Relaxed structures: Sc6Ru3Ir2

In Sc6Ru3Ir2, every Ir atom was replaced by Co, Ni or Pd. Each began in the structure of Sc6Ru3Ir2, and the atoms and the lattice relaxed within its symmetry.

Sc6Ru3Ir2 (Immm), relaxed in SOGGA (VASP):
{"group": "Immm", "cell": {"a": 4.505, "b": 6.266, "c": 13.405}, "sites": [["Ir", "4i", 0, 0, 0.1639], ["Ru", "2b", 0, 0.5, 0.5], ["Ru", "4j", 0, 0.5, 0.1713], ["Sc", "4g", 0, 0.2546, 0], ["Sc", "8l", 0, 0.2472, 0.3346]]}

Sc6Ru3Ir2 (Immm), relaxed in LDA (SIESTA):
{"group": "Immm", "cell": {"a": 4.475, "b": 6.218, "c": 13.314}, "sites": [["Ir", "4i", 0, 0, 0.164], ["Ru", "2b", 0, 0.5, 0.5], ["Ru", "4j", 0, 0.5, 0.1705], ["Sc", "4g", 0, 0.2548, 0], ["Sc", "8l", 0, 0.2472, 0.3346]]}

Sc6Co2Ru3 (Immm), relaxed in PBEsol (our DFT code):
{"group": "Immm", "cell": {"a": 4.45, "b": 6.213, "c": 13.268}, "sites": [["Co", "4i", 0, 0, 0.1633], ["Ru", "2b", 0, 0.5, 0.5], ["Ru", "4j", 0, 0.5, 0.1708], ["Sc", "4g", 0, 0.2495, 0], ["Sc", "8l", 0, 0.2497, 0.3332]]}

Sc6Co2Ru3 (Immm), relaxed in SOGGA (VASP):
{"group": "Immm", "cell": {"a": 4.444, "b": 6.207, "c": 13.249}, "sites": [["Co", "4i", 0, 0, 0.1634], ["Ru", "2b", 0, 0.5, 0.5], ["Ru", "4j", 0, 0.5, 0.1712], ["Sc", "4g", 0, 0.2499, 0], ["Sc", "8l", 0, 0.2494, 0.3334]]}

Sc6Ni2Ru3 (Immm), relaxed in PBEsol (our DFT code):
{"group": "Immm", "cell": {"a": 4.47, "b": 6.205, "c": 13.372}, "sites": [["Ni", "4i", 0, 0, 0.1639], ["Ru", "2b", 0, 0.5, 0.5], ["Ru", "4j", 0, 0.5, 0.1719], ["Sc", "4g", 0, 0.254, 0], ["Sc", "8l", 0, 0.2474, 0.3349]]}

Sc6Ni2Ru3 (Immm), relaxed in SOGGA (VASP):
{"group": "Immm", "cell": {"a": 4.464, "b": 6.2, "c": 13.354}, "sites": [["Ni", "4i", 0, 0, 0.164], ["Ru", "2b", 0, 0.5, 0.5], ["Ru", "4j", 0, 0.5, 0.1724], ["Sc", "4g", 0, 0.2544, 0], ["Sc", "8l", 0, 0.2471, 0.3352]]}

Sc6Ru3Pd2 (Immm), relaxed in PBEsol (our DFT code):
{"group": "Immm", "cell": {"a": 4.534, "b": 6.301, "c": 13.524}, "sites": [["Pd", "4i", 0, 0, 0.1647], ["Ru", "2b", 0, 0.5, 0.5], ["Ru", "4j", 0, 0.5, 0.172], ["Sc", "4g", 0, 0.2597, 0], ["Sc", "8l", 0, 0.2443, 0.3376]]}

Sc6Ru3Pd2 (Immm), relaxed in SOGGA (VASP):
{"group": "Immm", "cell": {"a": 4.528, "b": 6.292, "c": 13.502}, "sites": [["Pd", "4i", 0, 0, 0.1646], ["Ru", "2b", 0, 0.5, 0.5], ["Ru", "4j", 0, 0.5, 0.1726], ["Sc", "4g", 0, 0.2601, 0], ["Sc", "8l", 0, 0.244, 0.3377]]}

Sc6Ru3Pd2 (Immm), relaxed in HSE06 (our DFT code):
{"group": "Immm", "cell": {"a": 4.577, "b": 6.336, "c": 13.645}, "sites": [["Pd", "4i", 0, 0, 0.1643], ["Ru", "2b", 0, 0.5, 0.5], ["Ru", "4j", 0, 0.5, 0.1717], ["Sc", "4g", 0, 0.2606, 0], ["Sc", "8l", 0, 0.2441, 0.3375]]}
